Relaxed structures: CaZr2TeO8

In CaZr2TeO8, one O atom in 16 (next to 1 Ca, 1 Te and 1 Zr) was replaced by P, S or Cl. All runs used one cell of 24 atoms, in which the atoms and the lattice relaxed.

CaZr2TeO8 (Cmmm), relaxed in SG4 (VASP):
{"group": "Cmmm", "cell": {"a": 6.758, "b": 6.88, "c": 6.59}, "sites": [["Ca", "2a", 0, 0, 0], ["O", "4i", 0, 0.3203, 0], ["O", "4j", 0, 0.2868, 0.5], ["O", "8o", 0.1958, 0, 0.2879], ["Te", "2d", 0, 0, 0.5], ["Zr", "4l", 0, 0.5, 0.244]]}

CaZr2TeO8 (Cmmm), relaxed in r2SCAN+D3(BJ) (our DFT code):
{"group": "Cmmm", "cell": {"a": 6.742, "b": 6.868, "c": 6.592}, "sites": [["Ca", "2a", 0, 0, 0], ["O", "4i", 0, 0.32, 0], ["O", "4j", 0, 0.2853, 0.5], ["O", "8o", 0.195, 0, 0.2893], ["Te", "2d", 0, 0, 0.5], ["Zr", "4l", 0, 0.5, 0.2442]]}

P substituting for O (next to 1 Ca, 1 Te and 1 Zr) in CaZr2TeO8 (Cmmm), 1 in 16, spin-polarized, relaxed in r2SCAN (our DFT code):
24
Lattice="-6.8512 -0.07 -0.0632 -0.0697 -7.2695 0.1836 3.52 3.493 6.6432" pbc="T T T"
Ca -3.539 -3.29 0.094
O -0.093 -2.589 0.166
O -3.385 -0.875 0.195
P -4.645 -0.879 1.326
Zr -3.088 -6.212 1.615
Zr -0.025 -3.878 1.728
O -1.32 0.2 1.847
O -4.765 -4.096 2.021
O -2.24 -4.116 2.024
O -0.151 -2.542 3.291
Te 0.052 0.127 3.452
O -3.445 1.466 3.45
O -0.039 -5.231 3.562
Te -3.525 -3.854 3.557
O -3.467 -1.963 3.58
O -1.328 -0.011 4.759
O -2.173 -3.894 4.935
O 1.956 -3.794 4.942
Zr -0.125 -3.497 4.983
O 1.412 0.1 4.975
Zr -3.461 -0.397 5.07
O 0.042 -2.064 6.398
Ca 3.299 3.198 6.601
O 3.42 -1.633 6.705

P substituting for O (next to 1 Ca, 1 Te and 1 Zr) in CaZr2TeO8 (Cmmm), 1 in 16, spin-polarized, relaxed in PBEsol (our DFT code):
24
Lattice="-6.8405 -0.0592 -0.0559 -0.0587 -7.2159 0.1648 3.5024 3.4784 6.6116" pbc="T T T"
Ca -3.543 -3.263 0.079
O -0.062 -2.54 0.15
O -3.44 -0.861 0.226
P -4.646 -0.915 1.432
Zr -3.1 -6.17 1.589
Zr -0.02 -3.85 1.702
O -1.334 0.197 1.815
O -4.752 -4.108 1.978
O -2.225 -4.089 1.977
O -0.124 -2.491 3.257
Te 0.042 0.115 3.421
O -0.042 -5.166 3.518
Te -3.513 -3.815 3.527
O -3.485 -1.907 3.513
O -3.435 1.44 3.453
O -1.343 -0.005 4.743
O -2.15 -3.827 4.91
O 1.958 -3.77 4.929
Zr -0.111 -3.465 4.947
Zr -3.458 -0.337 5.04
O 1.403 0.111 4.954
O 0.039 -2.031 6.344
Ca 3.325 3.228 6.58
O 3.421 -1.596 6.655

P substituting for O (next to 1 Ca, 1 Te and 1 Zr) in CaZr2TeO8 (Cmmm), 1 in 16, spin-polarized, relaxed in r2SCAN+D3(BJ) (our DFT code):
24
Lattice="-6.8311 -0.0688 -0.0678 -0.0685 -7.2242 0.1739 3.5138 3.4792 6.6294" pbc="T T T"
Ca -3.515 -3.262 0.087
O -0.109 -2.563 0.157
O -3.383 -0.869 0.196
P -4.649 -0.883 1.328
Zr -3.092 -6.177 1.602
Zr -0.023 -3.853 1.716
O -1.327 0.192 1.848
O -4.74 -4.084 2.003
O -2.225 -4.086 2.011
O -0.143 -2.506 3.275
Te 0.057 0.118 3.435
O -0.036 -5.191 3.542
Te -3.508 -3.825 3.538
O -3.449 -1.937 3.548
O -3.428 1.45 3.452
O -1.316 -0.009 4.749
O -2.163 -3.862 4.918
O 1.954 -3.763 4.924
Zr -0.123 -3.47 4.966
Zr -3.44 -0.376 5.044
O 1.411 0.101 4.953
O 0.052 -2.037 6.374
Ca 3.287 3.199 6.591
O 3.427 -1.618 6.686

P substituting for O (next to 1 Ca, 1 Te and 1 Zr) in CaZr2TeO8 (Cmmm), 1 in 16, spin-polarized, relaxed in HSE06 (our DFT code):
24
Lattice="-6.8405 -0.061 -0.0577 -0.0602 -7.2866 0.1996 3.505 3.4814 6.6177" pbc="T T T"
Ca -3.521 -3.303 0.104
O -0.092 -2.609 0.179
O -3.387 -0.872 0.192
P -4.627 -0.871 1.325
Zr -3.064 -6.223 1.63
Zr -0.018 -3.881 1.737
O -1.315 0.211 1.833
O -4.758 -4.073 2.036
O -2.24 -4.126 2.036
O -0.15 -2.571 3.298
Te 0.041 0.129 3.446
O -3.454 1.486 3.425
O -0.03 -5.257 3.568
Te -3.52 -3.862 3.559
O -3.459 -1.982 3.59
O -1.333 -0.015 4.743
O -2.168 -3.91 4.926
O 1.956 -3.815 4.935
Zr -0.123 -3.521 4.982
O 1.407 0.08 4.955
Zr -3.466 -0.426 5.072
O 0.037 -2.096 6.396
Ca 3.29 3.173 6.572
O 3.41 -1.647 6.689

S substituting for O (next to 1 Ca, 1 Te and 1 Zr) in CaZr2TeO8 (Cmmm), 1 in 16, relaxed in r2SCAN (our DFT code):
24
Lattice="-6.8118 0.0222 -0.0055 0.0226 -6.9176 -0.218 3.3995 3.6584 6.8183" pbc="T T T"
O -2.968 -6.136 -0.186
O -0.276 -4.467 -0.038
Ca -3.294 -3.909 -0.009
Zr -3.16 -0.77 1.449
Zr 0.04 -3.201 1.528
S -5.259 0.555 1.714
O -4.674 -3.139 1.84
O -2.135 -2.916 1.879
O -1.358 -0.005 2.03
O -0.191 -4.793 3.21
O 0.052 -1.859 3.335
Te -3.414 -3.257 3.351
O -3.519 -1.305 3.469
Te -0.055 0.114 3.451
O -3.234 1.794 3.57
O 1.981 -3.434 4.583
O -2.14 -3.132 4.785
O 1.302 0.15 4.82
Zr -0.089 -3.455 4.909
O -1.349 -0.016 4.859
Zr -3.439 0.365 5.07
Ca 3.006 -3.017 6.527
O -0.035 1.991 6.514
O -3.385 1.657 6.732

S substituting for O (next to 1 Ca, 1 Te and 1 Zr) in CaZr2TeO8 (Cmmm), 1 in 16, relaxed in PBEsol (our DFT code):
24
Lattice="-6.7981 0.0213 -0.0094 0.0216 -6.9027 -0.2156 3.3971 3.6494 6.7962" pbc="T T T"
O -2.996 -6.12 -0.17
O -0.276 -4.47 -0.032
Ca -3.283 -3.894 -0.013
Zr -3.155 -0.782 1.436
Zr 0.04 -3.199 1.529
S -5.233 0.572 1.698
O -4.662 -3.12 1.814
O -2.127 -2.902 1.854
O -1.362 -0.009 2.005
O -0.191 -4.761 3.192
Te -3.408 -3.25 3.341
O 0.054 -1.876 3.315
Te -0.046 0.111 3.434
O -3.515 -1.287 3.456
O -3.229 1.778 3.562
O 1.97 -3.417 4.587
O -2.134 -3.118 4.785
O 1.311 0.14 4.82
Zr -0.092 -3.445 4.895
O -1.343 -0.024 4.851
Zr -3.424 0.354 5.06
Ca 3.01 -3.022 6.512
O -0.022 1.979 6.476
O -3.364 1.646 6.706

S substituting for O (next to 1 Ca, 1 Te and 1 Zr) in CaZr2TeO8 (Cmmm), 1 in 16, relaxed in HSE06 (our DFT code):
24
Lattice="-6.8028 0.0225 0.0007 0.0231 -6.914 -0.2127 3.3887 3.6516 6.7962" pbc="T T T"
O -2.99 -6.127 -0.175
O -0.22 -4.465 -0.037
Ca -3.329 -3.898 -0.01
Zr -3.143 -0.761 1.445
Zr 0.035 -3.201 1.526
S -5.254 0.533 1.735
O -4.679 -3.153 1.852
O -2.143 -2.932 1.879
O -1.348 -0.007 2.023
O -0.18 -4.8 3.208
Te -3.416 -3.255 3.346
O 0.039 -1.859 3.329
Te -0.054 0.109 3.443
O -3.507 -1.311 3.455
O -3.254 1.8 3.578
O 1.978 -3.406 4.575
O -2.134 -3.139 4.764
O -1.354 -0.006 4.832
O 1.294 0.134 4.812
Zr -0.088 -3.457 4.899
Zr -3.445 0.363 5.061
Ca 3.021 -3.02 6.509
O -0.031 1.998 6.499
O -3.408 1.642 6.718

Cl substituting for O (next to 1 Ca, 1 Te and 1 Zr) in CaZr2TeO8 (Cmmm), 1 in 16, relaxed in r2SCAN (our DFT code):
24
Lattice="-6.884 0.0091 0.0522 0.0087 -6.9357 -0.2368 3.3882 3.692 6.8461" pbc="T T T"
O -0.081 -4.474 -0.021
Ca -3.457 -3.961 0.035
Zr -3.106 -0.791 1.422
Zr 0.008 -3.213 1.563
Cl -5.212 0.523 1.632
O -4.787 -3.209 1.874
O -2.217 -2.937 1.858
O -1.331 -0.043 1.96
O -0.202 -4.701 3.161
Te -3.491 -3.264 3.363
O -0.001 -1.899 3.358
O -3.59 -1.311 3.422
Te -0.174 0.088 3.572
O -3.311 1.792 3.586
O 1.99 -3.435 4.56
O -2.191 -3.155 4.786
Zr -0.11 -3.457 4.898
O -1.476 -0.017 4.951
O 1.298 0.123 4.953
Zr -3.581 0.455 5.204
Ca 3.007 -2.955 6.489
O -0.112 2.005 6.541
O 0.486 -2.474 6.6
O 3.312 1.701 6.769

Cl substituting for O (next to 1 Ca, 1 Te and 1 Zr) in CaZr2TeO8 (Cmmm), 1 in 16, relaxed in PBEsol (our DFT code):
24
Lattice="-6.8693 0.0032 0.048 0.0027 -6.9176 -0.2317 3.3881 3.6811 6.8206" pbc="T T T"
O -0.09 -4.474 -0.016
Ca -3.443 -3.941 0.029
Zr -3.105 -0.793 1.411
Zr 0.003 -3.201 1.557
Cl -5.211 0.509 1.643
O -4.777 -3.2 1.849
O -2.207 -2.927 1.834
O -1.331 -0.046 1.931
O -0.2 -4.684 3.148
O 0.001 -1.912 3.337
Te -3.483 -3.26 3.35
O -3.578 -1.295 3.411
Te -0.169 0.092 3.555
O -3.302 1.767 3.574
O 1.976 -3.416 4.562
O -2.183 -3.149 4.785
Zr -0.11 -3.443 4.881
O 1.305 0.114 4.937
O -1.476 -0.026 4.951
Zr -3.562 0.434 5.185
Ca 3.008 -2.958 6.472
O -0.092 1.994 6.505
O 0.453 -2.464 6.591
O 3.319 1.691 6.741

Cl substituting for O (next to 1 Ca, 1 Te and 1 Zr) in CaZr2TeO8 (Cmmm), 1 in 16, relaxed in SG4 (VASP):
24
Lattice="-6.8653 0.0022 0.0481 0.0016 -6.9242 -0.2388 3.3866 3.6917 6.8319" pbc="T T T"
O -0.081 -4.467 -0.017
Ca -3.446 -3.953 0.026
Zr -3.103 -0.799 1.413
Zr 0.004 -3.198 1.561
Cl -5.208 0.503 1.648
O -2.205 -2.928 1.835
O -4.774 -3.199 1.851
O -1.331 -0.043 1.938
O -0.199 -4.69 3.145
Te -3.48 -3.259 3.349
O 0 -1.908 3.343
O -3.577 -1.3 3.411
Te -0.168 0.096 3.557
O -3.297 1.774 3.573
O 1.973 -3.424 4.559
O -2.183 -3.153 4.784
Zr -0.109 -3.449 4.883
O 1.306 0.119 4.939
O -1.478 -0.018 4.953
Zr -3.56 0.457 5.198
Ca 3 -2.94 6.473
O -0.097 1.999 6.516
O 0.458 -2.468 6.593
O 3.312 1.708 6.755

Cl substituting for O (next to 1 Ca, 1 Te and 1 Zr) in CaZr2TeO8 (Cmmm), 1 in 16, relaxed in r2SCAN+D3(BJ) (our DFT code):
24
Lattice="-6.8631 0.0093 0.0469 0.0088 -6.9012 -0.233 3.3828 3.6704 6.8274" pbc="T T T"
O -0.082 -4.451 -0.022
Ca -3.449 -3.945 0.037
Zr -3.1 -0.785 1.423
Zr 0.008 -3.19 1.559
Cl -5.199 0.533 1.612
O -4.768 -3.187 1.865
O -2.205 -2.916 1.852
O -1.324 -0.046 1.957
O -0.205 -4.685 3.153
Te -3.478 -3.254 3.351
O 0.009 -1.895 3.353
O -3.585 -1.302 3.424
O -3.284 1.771 3.547
Te -0.166 0.093 3.562
O 1.986 -3.45 4.548
O -2.185 -3.144 4.776
Zr -0.11 -3.444 4.889
O -1.466 -0.022 4.938
O 1.297 0.129 4.945
Zr -3.563 0.452 5.182
Ca 2.991 -2.94 6.472
O -0.118 1.99 6.527
O 0.502 -2.462 6.583
O 3.316 1.697 6.752

Cl substituting for O (next to 1 Ca, 1 Te and 1 Zr) in CaZr2TeO8 (Cmmm), 1 in 16, relaxed in HSE06 (our DFT code):
24
Lattice="-6.871 0.0034 0.0584 0.0032 -6.9338 -0.2414 3.3785 3.6986 6.8333" pbc="T T T"
O -0.076 -4.469 -0.022
Ca -3.453 -3.955 0.031
Zr -3.094 -0.794 1.414
Zr 0.006 -3.223 1.561
Cl -5.203 0.501 1.658
O -4.785 -3.223 1.878
O -2.222 -2.948 1.86
O -1.331 -0.034 1.955
O -0.196 -4.702 3.158
O -0.014 -1.893 3.346
Te -3.492 -3.259 3.357
O -3.58 -1.321 3.399
Te -0.18 0.091 3.564
O -3.321 1.802 3.606
O 1.982 -3.402 4.549
O -2.189 -3.153 4.766
Zr -0.114 -3.448 4.886
O -1.48 -0.007 4.931
O 1.291 0.121 4.931
Zr -3.584 0.462 5.205
Ca 3.011 -2.948 6.474
O -0.106 2.017 6.528
O 0.451 -2.469 6.586
O 3.292 1.697 6.758
